Hf3Ge2SiN8 (Imm2)

This crystal was built from Sn3Ge2SiN8 (Imm2; itself made from Ge3N4 by substitution) by replacing Sn by Hf.

How was it computed?
r2SCAN: meta-GGA DFT (our DFT code), gave the structure
G0W0@PBEsol: many-body GW (VASP), at the r2SCAN geometry

Computing times, on virtual CPUs of a shared Intel Xeon server
Method | k-points | One run
r2SCAN (our DFT code) | 6×6×6 | 3.2 min on 2 CPUs
mBJ (VASP) | 6×6×6 | not given
MVS (VASP) | 6×6×6 | not given
TPSSh (VASP) | 3×3×3 | not given
HSE06 (our DFT code) | 3×3×3 | 2.2 min on 2 CPUs
G0W0@PBEsol (VASP) | 3×3×3 | not given
evGW@r2SCAN (VASP) | 2×2×2 | not given
One run is the wall time to compute the 14-atom cell from scratch, at fixed geometry with those k-points, plus any analysis of its bands, orbitals and charges, which differs between methods.

The G0W0@PBEsol k-mesh misses a band edge, which was reached by a step of 0.19 eV along the r2SCAN bands. A static permittivity above about 25 can be sensitive to the pseudopotential for Hf. Programs then differ by 10 to 40%, and two that agree can share an error.

What does the calculation predict?
Property | Method and value
Band gap (eV) | r2SCAN gives 1.57, G0W0@PBEsol gives 1.96
Formation energy (eV/atom) | r2SCAN gives −0.932
Volume per atom (Å³) | r2SCAN gives 11.71
Mean static permittivity | r2SCAN gives 30.0

In r2SCAN the gap is indirect; the valence edge is mainly N p. In VASP, PBEsol gives a formation energy of −0.950 eV/atom (while in our DFT code it gives −0.876 eV/atom). evGW@r2SCAN tends to overestimate gaps. The self-consistent evGW@r2SCAN in the program VASP gives a band gap of 2.14 eV.

What is known of its stability?
At 0 K, r2SCAN finds no imaginary vibration at the zone centre.

Where are the atoms?
data_Hf3Ge2SiN8
_symmetry_space_group_name_H-M 'Imm2'
_symmetry_Int_Tables_number 44
_cell_length_a 5.888
_cell_length_b 6.177
_cell_length_c 9.012
_cell_angle_alpha 90
_cell_angle_beta 90
_cell_angle_gamma 90
loop_
_atom_site_label
_atom_site_fract_x
_atom_site_fract_y
_atom_site_fract_z
N1 0 0.2056 0.8839
N2 0 0.269 0.3734
N3 0.2509 0 0.5854
N4 0.2455 0 0.1191
Si1 0 0 0.4906
Ge1 0.2502 0 0.9051
Hf1 0 0.2604 0.1282
Hf2 0.5 0 0.2693